Relaxed structures from a DFT study of interstitial Mo in GeO2 (P3121)

They can include metastable forms and reference structures, such as a clean host or a free molecule. Learned potentials proposed many of the starting structures, and made any amorphous part.

A periodic cell (Ge24MoO48, charge +4, atomic moments summing to 1.9 μB), relaxed in r2SCAN:
73
Lattice="-4.9875 -8.6387 0 -9.9751 0 0 0 0 -11.3487" pbc="T T T"
Ge -6.308 -1.96 -11.301
Ge -3.844 -5.983 -11.217
O -9.369 -4.702 -10.981
O -1.889 -0.277 -10.919
O -6.911 -0.216 -10.879
O -4.408 -4.387 -10.802
O -8.94 -7.308 -9.965
O -11.326 -2.92 -9.966
O -13.998 -7.159 -9.898
O -6.508 -2.841 -9.816
Ge -7.821 -8.594 -9.459
Ge -10.229 -4.212 -9.499
Ge -12.926 -8.388 -9.275
Ge -5.384 -4.131 -9.323
O -6.317 -5.583 -9.002
O -11.263 -5.508 -8.901
O -3.828 -1.308 -8.93
O -8.844 -1.189 -8.94
O -9.069 -3.885 -8.193
O -6.734 -8.243 -8.115
O -11.664 -8.139 -8.103
O -4.377 -3.849 -7.919
Ge -5.99 -6.718 -7.688
Ge -8.516 -2.323 -7.613
Ge -11.007 -6.587 -7.547
Ge -3.551 -2.337 -7.528
O -4.303 -6.958 -7.196
O -1.876 -2.728 -7.154
O -9.351 -6.953 -7.058
O -6.816 -2.265 -7.133
O -6.705 -6.068 -6.194
O -11.846 -6.081 -6.073
O -9.316 -1.814 -6.121
O -4.28 -1.629 -6.046
Ge -8.39 -6.192 -5.803
Ge -13.564 -6.263 -5.729
Ge -10.992 -2.167 -5.729
Ge -5.968 -1.878 -5.659
O -1.631 -0.574 -5.259
O -9.018 -4.665 -5.233
O -4.147 -4.709 -5.143
O -6.419 -0.312 -4.682
O -13.872 -7.415 -4.379
O -8.503 -7.344 -4.365
O -6.307 -2.989 -4.351
O -11.28 -3.231 -4.336
Ge -10.14 -4.485 -3.88
Ge -5.254 -4.306 -3.835
Ge -2.433 -0.071 -3.833
Ge -8.038 -0.13 -3.736
O -10.82 -6.098 -3.49
Mo -10.236 -7.844 -3.375
O -6.307 -5.628 -3.36
O -8.948 -1.53 -3.323
O -3.908 -0.879 -3.082
O -6.452 -8.303 -2.448
O -9.317 -4.139 -2.36
O -4.335 -3.777 -2.418
O -11.937 -8.328 -2.298
Ge -6.103 -6.647 -1.944
Ge -8.768 -2.556 -1.852
Ge -3.779 -2.243 -1.813
O -7.065 -2.61 -1.388
O -2.091 -2.45 -1.433
O -9.759 -7.278 -1.265
O -4.46 -6.722 -1.341
Ge -11.459 -7.556 -0.731
O -7.125 -6.024 -0.659
O -9.515 -1.702 -0.515
O -4.701 -1.499 -0.498
O -12.075 -6.009 -0.273
Ge -8.718 -6.278 -0.027
Ge -1.223 -1.843 -0.005

A periodic cell (Ge24MoO48, charge +4, atomic moments summing to 1.9 μB), relaxed in r2SCAN:
73
Lattice="-4.9875 -8.6387 0 -9.9751 0 0 0 0 -11.3487" pbc="T T T"
Ge -8.674 -6.269 -11.309
Ge -1.279 -1.807 -11.291
Ge -6.259 -2.043 -11.197
O -4.387 -4.663 -10.967
O -9.347 -4.638 -11.023
O -1.952 -0.266 -10.874
O -6.924 -0.468 -10.832
O -11.391 -2.989 -10.01
O -13.545 -7.125 -9.89
O -8.898 -7.218 -9.845
O -6.402 -3.087 -9.799
Ge -5.341 -4.464 -9.471
Ge -10.249 -4.249 -9.512
Ge -7.881 -8.583 -9.386
Ge -12.681 -8.558 -9.325
O -3.916 -1.348 -9.056
O -6.277 -5.861 -8.985
O -11.218 -5.612 -8.997
O -8.849 -1.103 -8.678
O -9.201 -3.867 -8.151
O -11.475 -8.261 -8.083
O -4.268 -4.087 -8.122
O -6.817 -8.387 -7.994
Ge -3.674 -2.492 -7.746
Ge -10.934 -6.653 -7.591
Ge -6.04 -6.861 -7.543
Ge -8.584 -2.373 -7.495
O -1.969 -2.685 -7.242
O -4.351 -7.185 -7.129
O -9.255 -6.717 -7.059
O -6.949 -2.676 -6.956
O -11.828 -6.14 -6.158
O -4.298 -1.858 -6.199
O -6.705 -6.147 -6.066
O -9.59 -2.028 -5.916
Ge -1.483 -1.937 -5.764
Ge -13.491 -6.489 -5.743
Ge -5.954 -2.028 -5.651
Ge -8.415 -6.111 -5.643
O -4.075 -4.898 -5.199
O -8.637 -4.407 -5.208
O -6.682 -0.5 -5.167
O -1.848 -0.361 -5.153
O -13.778 -7.542 -4.308
Ge -9.444 -3.164 -4.348
O -11.276 -3.104 -4.329
O -8.766 -7.089 -4.207
O -6.048 -3.037 -4.193
Ge -5.113 -4.485 -3.871
Ge -7.81 -8.485 -3.754
Ge -7.743 -0.208 -3.816
O -11.383 -5.93 -3.356
O -8.644 -1.777 -3.349
O -3.96 -1.14 -3.311
O -6.209 -5.616 -3.151
Mo -11.72 -4.294 -2.574
O -3.823 -3.902 -2.622
O -9.708 -3.833 -2.513
O -6.738 -8.292 -2.373
O -11.863 -8.575 -2.291
Ge -11.124 -7.035 -1.906
Ge -3.819 -2.192 -1.93
Ge -6.109 -6.75 -1.794
Ge -8.723 -2.589 -1.618
O -2.096 -2.482 -1.429
O -9.502 -7.131 -1.302
O -4.434 -7.025 -1.33
O -7.067 -2.869 -1.228
O -12.027 -5.749 -0.911
O -7.02 -6.016 -0.479
O -4.631 -1.761 -0.477
O -9.588 -1.588 -0.503
Ge -3.614 -6.186 -0.012

A periodic cell (Ge54MoO108, charge +2), relaxed in r2SCAN:
163
Lattice="7.4813 -4.3193 -11.3487 0 8.6387 -11.3487 7.4813 4.3193 11.3487" pbc="T T T"
Ge 7.815 4.211 -21.459
O 8.005 2.614 -17.518
Ge 6.344 2.36 -16.998
O 5.675 3.922 -16.543
O 8.61 5.644 -15.763
O 6.151 1.317 -15.585
O 3.644 5.614 -15.586
Ge 9.62 4.299 -15.254
Ge 7.161 -0.024 -15.073
Ge 4.692 4.277 -15.118
O 8.588 2.968 -14.732
O 11.199 7.282 -14.689
O 6.206 7.308 -14.633
O 10.568 4.656 -13.808
O 8.209 0.412 -13.676
O 5.725 4.664 -13.734
Ge 6.396 6.217 -13.265
Ge 11.247 6.191 -13.315
Ge 8.792 2.052 -13.241
O 8.06 5.975 -12.759
O 5.548 1.662 -12.711
O 2.997 5.943 -12.659
Ge 9.035 -1.032 -12.065
O 7.969 2.781 -11.869
O 5.563 6.918 -11.856
O 10.537 6.881 -11.847
Ge 6.325 2.429 -11.319
Ge 3.944 6.537 -11.318
Ge 8.862 6.642 -11.334
O 7.851 -0.127 -11.019
O 5.628 3.995 -10.88
O 3.262 8.15 -10.857
O 10.74 3.92 -10.811
O 8.233 8.21 -10.839
O 13.196 7.954 -10.701
O 13.487 5.339 -9.929
O 3.681 5.626 -9.857
O 8.669 5.6 -9.925
O 6.092 1.526 -9.813
Ge 7.091 0.099 -9.476
Ge 4.702 4.252 -9.397
Ge 9.704 4.268 -9.423
Ge 7.22 8.564 -9.443
Ge 12.08 8.553 -9.413
O 8.683 2.914 -8.978
O 0.976 7.269 -9.014
O 6.167 7.251 -8.952
O 6.046 -1.227 -8.945
O 3.615 2.973 -8.89
O 11.058 7.263 -8.843
O 3.674 9.208 -8.312
O 13.333 9.033 -8.247
O 8.218 0.319 -8.118
O 5.746 4.615 -8.02
O 10.696 4.607 -8.001
O 8.168 9.021 -8.03
Ge 6.32 -2.33 -7.606
Ge 8.845 1.867 -7.561
Ge 1.274 6.248 -7.616
Ge 3.853 1.897 -7.508
Ge 6.352 6.194 -7.539
Ge 11.305 6.165 -7.471
O 8.036 -2.568 -7.235
O 2.971 6.069 -7.174
O 10.522 1.648 -7.061
O 13.006 5.998 -7.062
O 5.528 1.649 -7.035
O 8.027 6.005 -7.042
O 10.526 -1.633 -6.194
O 8.038 2.575 -6.157
O 5.49 6.889 -6.166
O 5.556 -1.803 -6.117
O 3.08 2.612 -6.083
O 12.989 2.631 -6.084
O 10.51 6.864 -6.064
Ge 8.819 -1.914 -5.794
Ge 6.367 2.359 -5.656
Ge 3.799 6.662 -5.737
Ge 3.867 -1.983 -5.643
Ge 11.3 2.367 -5.644
Ge 8.822 6.664 -5.608
Ge 1.426 2.361 -5.545
O 8.189 -0.362 -5.277
O 3.2 8.258 -5.269
O 5.768 3.938 -5.154
O 3.286 -0.405 -5.123
O 0.74 3.913 -5.079
O 10.651 3.924 -5.15
O 8.219 8.255 -5.144
O 6.171 1.279 -4.264
O 11.135 1.293 -4.251
O 3.613 5.591 -4.337
O 8.605 5.613 -4.208
O 1.325 1.338 -4.111
O 6.286 10.055 -4.132
Ge 7.27 -0.026 -3.802
Ge 4.733 4.35 -3.79
Ge 2.363 -0.008 -3.673
Ge 12.228 0.028 -3.712
Ge 9.669 4.293 -3.726
Ge 7.234 8.629 -3.732
O 6.162 7.319 -3.271
O 3.768 2.984 -3.177
O 8.623 2.971 -3.214
O 13.589 3.002 -3.185
O 11.139 7.278 -3.248
O 8.717 11.721 -3.095
O 8.393 0.264 -2.469
O 3.505 0.32 -2.342
O 13.219 0.339 -2.288
O 5.677 4.729 -2.349
O 10.706 4.651 -2.342
O 8.222 8.98 -2.307
Ge 4.356 1.817 -2.01
Ge 8.94 1.838 -1.898
Ge 11.355 6.211 -1.856
Ge 6.385 6.264 -1.872
Ge 13.861 1.918 -1.801
Ge 8.818 10.543 -1.794
O 6.084 1.773 -1.654
O 10.639 1.676 -1.468
O 5.418 10.111 -1.467
O 8.048 5.987 -1.38
O 2.981 6.074 -1.405
O 0.575 1.837 -1.33
O 5.554 6.946 -0.469
O 10.548 6.904 -0.443
O 7.842 11.135 -0.401
O 8.286 2.406 -0.339
O 13.035 2.475 -0.341
O 4.048 2.141 -0.226
Ge 6.559 2.346 -0.024
Ge 11.33 2.331 0.019
Ge 3.876 6.694 -0.012
Ge 8.877 6.657 0.031
Ge 6.154 10.661 0
O 8.215 8.213 0.533
O 10.744 3.895 0.562
O 6.104 3.951 0.558
Mo 3.499 1.132 1.239
O 1.906 1.724 1.238
O 6.068 1.152 1.25
O 3.774 5.502 1.301
O 11.048 1.189 1.352
O 8.68 5.614 1.44
Ge 9.712 4.283 1.94
Ge 4.99 4.375 1.856
Ge 7.201 8.47 1.954
O 4.068 2.906 2.357
O 8.632 2.979 2.446
O 6.224 7.099 2.447
O 8.163 8.946 3.347
O 5.739 4.628 3.425
O 10.688 4.651 3.365
Ge 8.885 1.911 3.824
Ge 4.114 2.026 3.961
Ge 6.389 6.188 3.95
O 10.578 1.653 4.259
O 5.752 1.771 4.449
O 8.051 5.935 4.449
O 8.224 2.619 5.313
Ge 6.561 2.49 5.854
O 5.834 4.034 6.262

A periodic cell (Ge24MoO48, charge +2), relaxed in r2SCAN:
73
Lattice="-4.9875 -8.6387 0 -9.9751 0 0 0 0 -11.3487" pbc="T T T"
Ge -4.108 -6.364 -11.106
O -1.949 -0.052 -10.988
O -6.658 -0.383 -10.753
O -3.171 -3.787 -10.514
Mo -11.416 -4.305 -10.269
O -6.09 -3.279 -10.129
O -14.073 -7.696 -9.933
O -8.91 -7.156 -9.888
O -10.768 -2.82 -9.866
Ge -4.762 -4.453 -9.665
Ge -7.821 -4.508 -9.592
Ge -7.883 -8.563 -9.485
Ge -7.781 -0.098 -9.41
O -8.453 -1.656 -8.995
O -3.832 -1.324 -8.993
O -6.25 -5.492 -8.932
O -11.338 -5.404 -8.844
O -6.802 -8.211 -8.14
O -11.816 -8.13 -8.059
O -8.577 -4.179 -7.96
O -4.221 -3.962 -8.036
Ge -6.144 -6.681 -7.585
Ge -3.605 -2.371 -7.56
Ge -11.136 -6.622 -7.512
Ge -8.355 -2.516 -7.446
O -4.447 -6.849 -7.18
O -1.899 -2.615 -7.176
O -9.478 -6.961 -7.061
O -6.667 -2.41 -6.975
O -6.952 -6.057 -6.152
O -9.36 -1.799 -6.203
O -11.965 -5.914 -6.136
O -4.247 -1.631 -6.074
Ge -8.619 -6.307 -5.652
Ge -3.68 -6.195 -5.729
Ge -11.034 -2.056 -5.736
Ge -5.921 -1.81 -5.513
O -4.294 -4.641 -5.179
O -1.611 -0.461 -5.169
O -9.35 -4.811 -5.115
O -6.536 -0.23 -5.02
O -13.888 -7.318 -4.389
O -11.348 -3.07 -4.318
O -8.7 -7.391 -4.241
O -6.259 -2.925 -4.171
Ge -12.828 -8.61 -3.856
Ge -2.804 -0.207 -3.925
Ge -5.324 -4.361 -3.787
Ge -10.362 -4.408 -3.723
O -8.789 -1.426 -3.546
O -6.388 -5.732 -3.429
O -3.875 -1.472 -3.371
O -11.475 -5.624 -3.088
O -9.291 -3.928 -2.408
O -6.81 -8.44 -2.346
O -4.389 -4.086 -2.283
O -12.219 -8.25 -2.239
Ge -6.367 -6.68 -1.966
Ge -8.658 -2.333 -2.042
Ge -3.748 -2.49 -1.926
Ge -11.467 -6.756 -1.725
O -2.04 -2.53 -1.406
O -9.823 -7.292 -1.333
O -4.807 -7.023 -1.26
O -7.106 -2.665 -1.297
Ge -1.282 -1.012 -0.915
O -9.563 -1.376 -0.824
O -7.37 -5.931 -0.738
O -4.529 -1.665 -0.593
O -12.354 -6.087 -0.292
Ge -8.974 -6.345 -0.123
O -10.079 -4.93 -0.047
Ge -6.156 -1.94 -0.008

A periodic cell (Ge54MoO108, charge +2), relaxed in r2SCAN:
163
Lattice="7.4813 -4.3193 -11.3487 0 8.6387 -11.3487 7.4813 4.3193 11.3487" pbc="T T T"
O 8.018 5.916 -18.361
O 8.072 2.674 -17.474
Ge 6.391 2.39 -17.018
O 5.726 3.945 -16.536
O 6.202 1.353 -15.595
O 3.652 5.621 -15.643
O 8.794 5.641 -15.543
Ge 7.198 0.008 -15.065
Ge 9.754 4.246 -15.142
Ge 4.693 4.289 -15.148
O 8.702 2.938 -14.679
O 6.151 7.244 -14.66
O 11.142 7.195 -14.722
O 5.703 4.629 -13.736
O 8.141 0.345 -13.581
O 10.8 4.634 -13.597
Ge 6.336 6.193 -13.251
Ge 8.812 1.924 -13.229
Ge 11.337 6.386 -13.185
O 5.535 1.684 -12.799
O 3.003 5.985 -12.774
O 8.02 5.993 -12.759
Ge 11.337 3.353 -12.249
O 7.998 2.778 -11.936
O 10.426 7.085 -11.875
O 5.525 6.858 -11.832
Ge 6.377 2.341 -11.387
Ge 3.838 6.662 -11.369
Ge 8.767 6.752 -11.353
Ge 13.854 6.737 -11.289
Ge 8.469 -1.927 -11.223
O 10.829 4.251 -10.87
O 3.245 8.244 -10.876
O 8.103 8.323 -10.922
O 13.186 8.303 -10.852
O 9.492 0.438 -10.801
O 5.711 3.855 -10.814
O 6.361 1.098 -10.154
O 3.653 5.604 -9.966
O 8.527 -3.129 -9.906
O 8.636 5.69 -9.949
O 13.701 5.677 -9.891
Ge 7.371 -0.278 -9.693
Ge 9.718 4.373 -9.483
Ge 2.209 8.592 -9.49
Ge 7.141 8.733 -9.502
Ge 4.72 4.314 -9.438
Ge 12.18 8.658 -9.435
O 8.753 2.957 -9.107
O 1.238 7.228 -8.959
O 11.183 7.279 -8.991
O 6.125 7.408 -8.968
O 6.153 -1.35 -8.932
O 3.676 3.002 -8.875
O 8.305 0.261 -8.245
O 8.223 9.12 -8.163
O 5.767 4.735 -8.079
O 10.735 4.681 -8.079
O 3.25 9.038 -8.124
O 0.785 4.699 -7.95
O 13.159 8.996 -8.012
O 3.388 0.412 -7.929
Ge 8.868 1.848 -7.723
Ge 11.409 6.234 -7.582
Ge 6.408 6.304 -7.613
Ge 6.362 -2.402 -7.542
Ge 1.433 6.267 -7.496
Ge 3.964 2.016 -7.437
O 10.555 1.661 -7.215
O 8.095 6.098 -7.154
O 5.662 1.779 -7.114
O 13.078 5.981 -7.073
O 3.112 6.037 -7.028
O 8.137 2.553 -6.263
O 10.531 -1.715 -6.171
O 10.603 6.931 -6.175
O 5.625 6.963 -6.176
O 5.55 -1.69 -6.136
O 13.014 2.557 -6.141
O 3.203 2.644 -5.974
Ge 11.297 2.349 -5.774
Ge 8.865 -1.983 -5.658
Ge 3.879 -1.929 -5.661
Ge 6.488 2.378 -5.675
Ge 8.916 6.736 -5.723
Ge 1.492 2.489 -5.561
Ge 3.986 6.666 -5.634
O 8.352 8.345 -5.26
O 3.195 -0.383 -5.169
O 8.213 -0.427 -5.191
O 10.743 3.935 -5.244
O 5.798 3.908 -5.137
O 3.402 8.252 -5.086
O 0.874 4.042 -5.016
O 11.041 1.275 -4.378
O 6.155 9.943 -4.383
O 6.204 1.309 -4.299
O 8.694 5.666 -4.332
O 3.766 5.609 -4.241
Ge 12.097 -0.034 -3.885
Ge 9.724 4.315 -3.856
Ge 7.277 8.674 -3.901
Ge 2.091 -0.067 -3.831
Ge 7.185 -0.062 -3.802
Ge 4.765 4.241 -3.744
O 6.305 7.255 -3.508
O 8.649 2.992 -3.399
O 8.559 11.527 -3.369
O 13.615 2.983 -3.329
O 11.106 7.301 -3.298
O 3.63 3.032 -3.127
O 8.2 0.343 -2.413
O 13.04 0.332 -2.435
O 5.824 4.715 -2.41
O 10.675 4.671 -2.407
O 8.141 8.987 -2.386
O 2.956 0.305 -2.347
Ge 8.771 1.949 -1.983
Ge 13.727 1.878 -1.96
Ge 6.443 6.31 -2.033
Ge 11.34 6.227 -1.916
Ge 8.812 10.55 -1.91
Ge 3.621 1.831 -1.821
O 3.063 6.212 -1.461
O 5.276 1.296 -1.45
O 0.406 1.644 -1.383
O 10.408 1.738 -1.385
O 7.988 5.986 -1.261
O 5.474 10.324 -1.299
O 5.548 7.282 -0.826
O 7.785 2.653 -0.686
O 12.953 2.591 -0.538
O 10.557 6.894 -0.463
O 8.015 11.286 -0.514
O 2.75 2.488 -0.391
Ge 6.132 2.24 -0.253
O 5.046 3.648 -0.104
Ge 11.301 2.365 -0.009
Ge 8.886 6.772 0.033
O 10.782 3.98 0.492
O 8.295 8.326 0.561
Mo 3.618 4.262 0.972
O 11.103 1.328 1.405
O 6.163 1.495 1.362
O 8.756 5.644 1.464
O 4.282 5.726 1.468
Ge 7.002 4.276 1.714
Ge 9.978 4.418 1.969
Ge 7.282 8.693 1.977
O 3.563 3.124 2.407
O 6.317 7.292 2.405
O 8.73 3.206 2.453
O 6.29 4.646 3.319
Ge 3.832 1.966 3.739
Ge 8.872 1.982 3.795
Ge 6.507 6.31 3.869
O 5.534 1.783 4.141
O 10.544 1.759 4.239
O 8.219 6.28 4.299
O 8.013 2.671 5.161
Ge 6.327 2.406 5.596
O 5.667 3.954 6.095
O 8.595 5.641 7.059

A periodic cell (Ge24MoO48, atomic moments summing to 1.8 μB), relaxed in r2SCAN:
73
Lattice="-4.9875 -8.6387 0 -9.9751 0 0 0 0 -11.3487" pbc="T T T"
Ge -13.45 -6.401 -11.289
Ge -6.014 -2.115 -11.319
Ge -8.503 -6.255 -11.223
Ge -11.018 -1.915 -11.205
O -9.228 -4.696 -10.866
O -6.703 -0.553 -10.876
O -4.142 -4.839 -10.829
O -1.892 -0.426 -10.788
O -13.703 -7.48 -9.928
O -11.284 -3.064 -9.902
O -6.196 -3.108 -9.878
O -8.729 -7.255 -9.792
Ge -10.254 -4.421 -9.452
Ge -7.697 -0.201 -9.451
Ge -5.14 -4.432 -9.413
Ge -2.797 -0.036 -9.328
O -11.245 -5.816 -9.048
O -8.753 -1.522 -8.971
O -6.203 -5.741 -8.93
O -3.913 -1.288 -8.811
O -11.722 -8.398 -8.034
O -6.618 -8.36 -8.046
O -9.255 -4.109 -8.036
O -4.154 -3.997 -8.022
Ge -11.097 -6.807 -7.583
Ge -6.05 -6.789 -7.518
Ge -8.688 -2.529 -7.51
Ge -3.672 -2.393 -7.439
O -9.465 -7.143 -6.997
O -4.385 -6.95 -6.976
O -1.989 -2.576 -7.03
O -7.029 -2.742 -6.935
O -11.885 -5.891 -6.295
O -6.927 -6.106 -6.156
O -9.504 -1.787 -6.156
O -4.587 -1.754 -6.054
Ge -8.602 -6.339 -5.679
Ge -3.565 -6.015 -5.72
Ge -6.278 -1.852 -5.618
Ge -1.188 -1.956 -5.53
O -2.142 -0.424 -5.412
O -9.236 -4.747 -5.328
O -4.412 -4.495 -5.317
O -6.943 -0.294 -5.194
O -11.52 -3.389 -4.5
O -13.527 -6.819 -4.165
O -8.688 -7.219 -4.139
O -6.395 -2.86 -4.066
Ge -10.195 -4.369 -3.885
Ge -7.672 -8.623 -3.798
Ge -5.179 -4.19 -3.762
O -10.448 -1.291 -3.828
Ge -12.794 -8.396 -3.703
O -11.115 -5.669 -3.177
O -6.219 -5.5 -3.208
O -3.719 -1.239 -3.134
O -8.934 -4.009 -2.685
O -11.441 -8.304 -2.495
Ge -7.932 -2.545 -2.51
O -6.567 -8.139 -2.409
O -4.058 -3.925 -2.437
Mo -9.66 -0.702 -2.328
Ge -10.866 -6.786 -1.861
Ge -6.058 -6.53 -1.809
Ge -3.462 -2.379 -1.82
O -1.771 -2.538 -1.373
O -4.42 -7.089 -1.327
O -9.212 -7.009 -1.301
O -6.71 -3.025 -1.316
O -11.8 -6.178 -0.471
O -9.437 -1.44 -0.452
O -4.322 -1.838 -0.38
O -6.817 -5.983 -0.337

A periodic cell (Ge24MoO48, charge +6), relaxed in r2SCAN:
73
Lattice="-4.9875 -8.6387 0 -9.9751 0 0 0 0 -11.3487" pbc="T T T"
Ge -11.075 -1.98 -11.245
O -4.415 -4.277 -10.966
O -9.313 -4.725 -10.892
O -1.78 -0.412 -10.86
O -6.871 -0.405 -10.73
Mo -12.116 -7.189 -10.3
O -8.895 -7.325 -9.989
O -6.172 -2.635 -9.866
O -13.691 -7.175 -9.848
O -11.323 -3.066 -9.842
Ge -7.783 -8.613 -9.483
Ge -10.236 -4.373 -9.456
Ge -5.247 -4.237 -9.406
O -11.237 -5.922 -9.024
O -6.381 -5.478 -8.962
O -3.852 -1.296 -8.963
O -8.76 -1.599 -8.866
Ge -7.021 -1.344 -8.846
O -11.551 -8.271 -8.459
O -6.8 -8.179 -8.091
O -4.172 -3.933 -8.072
O -9.367 -4.217 -7.918
Ge -6.189 -6.626 -7.582
Ge -3.509 -2.362 -7.598
Ge -11.04 -6.892 -7.397
Ge -8.899 -2.602 -7.381
O -4.492 -6.834 -7.162
O -6.993 -2.395 -7.241
O -1.85 -2.562 -7.069
O -9.394 -7.096 -6.913
O -11.961 -6.092 -6.188
O -4.402 -1.699 -6.215
O -6.97 -5.969 -6.112
O -9.451 -1.776 -5.963
Ge -3.689 -6.282 -5.703
Ge -6.035 -1.936 -5.679
Ge -8.633 -6.155 -5.612
Ge -1.212 -1.852 -5.584
O -6.8 -0.391 -5.353
O -9.29 -4.595 -5.196
O -1.848 -0.238 -5.237
O -4.171 -4.678 -5.137
O -13.822 -7.354 -4.317
O -6.279 -3.01 -4.304
O -11.399 -2.872 -4.152
O -8.929 -7.257 -4.082
Ge -7.778 -0.053 -3.891
Ge -5.295 -4.395 -3.838
Ge -10.281 -4.173 -3.772
Ge -2.764 -0.015 -3.772
O -3.803 -1.382 -3.359
O -6.368 -5.653 -3.294
O -11.229 -5.61 -3.319
O -8.803 -1.303 -3.229
Ge -10.37 -7.03 -2.776
O -11.51 -8.349 -2.662
O -9.219 -3.966 -2.387
O -6.791 -8.324 -2.34
O -4.151 -4.01 -2.297
Ge -6.172 -6.743 -1.907
Ge -8.641 -2.397 -1.86
Ge -3.499 -2.294 -1.897
O -4.454 -6.757 -1.448
O -6.932 -2.67 -1.404
O -9.544 -7.124 -1.258
O -1.974 -2.813 -1.235
Ge -3.789 -5.24 -0.927
O -4.4 -1.495 -0.595
O -6.945 -5.998 -0.512
O -9.412 -1.762 -0.41
O -12.171 -5.986 -0.318
Ge -6.042 -1.826 -0.201
Ge -8.599 -6.264 -0.03

A periodic cell (Ge54MoO108, charge +6), relaxed in r2SCAN:
163
Lattice="7.4813 -4.3193 -11.3487 0 8.6387 -11.3487 7.4813 4.3193 11.3487" pbc="T T T"
O 8.04 2.559 -17.385
Ge 6.328 2.405 -16.887
O 5.772 3.996 -16.45
O 8.646 5.684 -15.677
O 3.724 5.732 -15.609
O 6.262 1.372 -15.446
Ge 9.716 4.384 -15.161
Ge 7.174 -0.076 -15.135
Ge 4.702 4.368 -15.089
O 8.733 2.968 -14.704
O 6.228 7.35 -14.669
O 11.203 7.211 -14.65
O 10.719 4.641 -13.742
O 5.717 4.74 -13.678
O 8.316 0.327 -13.617
Ge 6.481 6.263 -13.291
Ge 8.85 2.115 -13.185
Ge 11.407 6.194 -13.214
O 8.124 6.023 -12.763
O 5.541 1.729 -12.716
O 3.03 5.987 -12.739
Ge 8.649 -0.918 -12.259
O 7.948 2.825 -11.873
O 5.639 7.078 -11.92
O 10.598 6.913 -11.818
Ge 3.98 6.805 -11.576
Ge 11.345 2.361 -11.294
Ge 6.282 2.535 -11.348
Ge 8.928 6.705 -11.328
O 8.221 -0.007 -10.871
O 5.611 4.126 -10.883
O 8.236 8.269 -10.886
O 10.681 3.903 -10.822
O 13.247 8.223 -10.848
O 3.237 8.28 -10.74
O 8.851 -2.851 -9.853
O 11.135 1.21 -9.943
O 6.138 1.556 -9.877
O 8.683 5.662 -9.924
O 3.865 6.01 -9.878
O 13.698 5.604 -9.84
Ge 12.225 8.62 -9.46
Ge 7.255 8.654 -9.479
Ge 7.136 0.166 -9.446
Ge 9.728 4.345 -9.391
Ge 4.784 4.391 -9.369
O 6.197 -1.261 -9.066
O 8.652 3.049 -8.866
O 3.616 3.193 -8.885
O 1.321 7.164 -8.929
O 11.215 7.282 -8.938
Ge 3.069 7.352 -8.859
O 6.152 7.369 -8.931
O 3.487 9.064 -8.441
O 8.226 0.392 -8.086
O 8.218 9.008 -8.056
O 13.28 9.034 -8.1
O 10.805 4.669 -8.034
O 5.75 4.782 -7.976
Ge 6.367 -2.33 -7.656
Ge 3.818 1.981 -7.58
Ge 8.873 1.935 -7.519
Ge 1.09 6.118 -7.493
Ge 11.431 6.236 -7.538
Ge 6.5 6.325 -7.536
O 3.024 6.356 -7.25
O 8.066 -2.555 -7.196
O 8.144 6.04 -7.063
O 10.534 1.648 -7.037
O 5.492 1.724 -7.045
O 13.106 6.013 -6.987
O 5.661 10.249 -7.013
O 5.591 -1.66 -6.215
O 10.511 -1.702 -6.228
O 3.018 2.653 -6.159
O 5.57 7.041 -6.196
O 8.028 2.507 -6.055
O 13.042 2.546 -6.129
O 10.644 6.934 -6.115
Ge 3.918 -1.952 -5.738
Ge 8.804 -1.914 -5.747
Ge 1.366 2.321 -5.651
Ge 6.329 2.462 -5.705
Ge 3.93 6.808 -5.67
Ge 11.359 2.346 -5.635
Ge 8.97 6.726 -5.639
O 3.212 -0.385 -5.318
O 8.233 -0.309 -5.256
O 3.213 8.357 -5.273
O 10.762 3.931 -5.177
O 5.79 4.04 -5.195
O 8.258 8.271 -5.191
O 0.781 3.915 -5.11
O 3.605 5.649 -4.399
O 8.703 5.656 -4.265
O 1.259 1.315 -4.207
O 6.083 1.34 -4.156
O 11.179 1.27 -4.241
O 6.239 9.952 -4.219
Ge 2.261 -0.093 -3.866
Ge 12.215 -0.079 -3.797
Ge 7.338 -0.019 -3.784
Ge 9.747 4.326 -3.787
Ge 4.75 4.429 -3.822
Ge 7.259 8.585 -3.774
O 3.832 2.98 -3.352
O 8.701 2.983 -3.312
O 13.59 2.979 -3.266
O 6.163 7.289 -3.295
O 11.165 7.34 -3.269
O 8.669 11.648 -3.218
Ge 4.7 1.545 -2.84
O 3.514 0.274 -2.624
O 13.27 0.261 -2.403
O 8.269 0.397 -2.376
O 5.699 4.718 -2.382
O 10.751 4.68 -2.377
O 8.274 8.934 -2.366
Ge 13.748 1.854 -1.902
Ge 8.984 1.951 -1.919
Ge 6.381 6.267 -1.868
Ge 11.34 6.257 -1.882
Ge 8.793 10.525 -1.865
O 0.53 1.884 -1.454
O 10.629 1.672 -1.406
O 8.045 6.003 -1.395
O 5.514 1.518 -1.306
O 2.95 5.915 -1.282
O 5.581 10.23 -1.344
O 8.12 2.64 -0.525
O 13.059 2.603 -0.475
O 5.524 6.899 -0.454
O 10.548 6.947 -0.461
O 2.819 2.642 -0.359
O 8.055 11.195 -0.425
Ge 6.473 2.349 -0.067
Ge 11.381 2.382 0.035
Ge 8.874 6.686 0.006
Ge 6.371 10.952 0.067
O 5.679 3.862 0.386
O 10.733 3.952 0.47
O 8.239 8.249 0.53
Mo 2.939 1.5 1.032
O 6.138 1.294 1.323
O 11.176 1.311 1.414
O 8.66 5.636 1.409
Ge 4.836 4.33 1.839
Ge 9.715 4.308 1.867
Ge 7.167 8.495 1.901
O 3.804 2.771 2.297
O 8.683 2.979 2.384
O 6.158 7.129 2.377
O 10.77 4.735 3.221
O 5.706 4.544 3.33
O 8.16 8.823 3.379
Ge 8.923 1.912 3.771
Ge 6.357 6.139 3.835
Ge 4.01 1.834 3.943
O 10.597 1.632 4.225
O 8.029 5.904 4.323
O 8.142 2.609 5.206
Ge 6.5 2.365 5.749
O 5.739 3.899 6.134
